Relaxed structures: InBr3

Sheets with different numbers of (001) layers were taken from layered InBr3, stacked as in the bulk. Each sheet stands free in vacuum, and its atoms and in-plane lattice relaxed.

InBr3 (C2/m), relaxed in PBE+D3(BJ) (VASP):
{"group": "C2/m", "cell": {"a": 6.771, "b": 11.717, "c": 6.72, "beta": 109.11}, "sites": [["Br", "4i", 0.2326, 0, 0.2483], ["Br", "8j", 0.2476, 0.1727, 0.755], ["In", "4g", 0, 0.1666, 0]]}

A sheet of InBr3 (C2/m), 1 layer, relaxed in PBE+D3(BJ) (VASP):
8
Lattice="6.7779 -0.0025 0 -3.3867 5.8711 0 0 0 16.1534" pbc="T T F"
Br 2.874 0.891 6.506
Br -0.663 2.935 6.506
Br 2.876 4.976 6.506
In 5.084 0.976 8.077
In -1.693 4.892 8.077
Br 0.516 0.892 9.647
Br 4.054 2.933 9.647
Br 0.517 4.977 9.647

A sheet of InBr3 (C2/m), 2 layers, relaxed in PBE+D3(BJ) (VASP):
16
Lattice="6.7708 -0.0009 0 -3.3818 5.8658 0 0 0 22.5037" pbc="T T F"
Br 2.868 0.895 6.495
Br -0.657 2.932 6.495
Br 2.875 4.975 6.492
In 5.079 0.978 8.064
In -1.689 4.889 8.064
Br 0.515 0.891 9.642
Br 4.038 2.932 9.623
Br 0.524 4.963 9.623
Br 5.02 1.026 12.88
Br 1.773 3.068 12.862
Br -1.618 4.862 12.88
In 3.979 2.98 14.439
In 0.595 4.935 14.439
Br 2.944 1.027 16.009
Br -0.58 3.064 16.009
Br 2.802 4.849 16.011
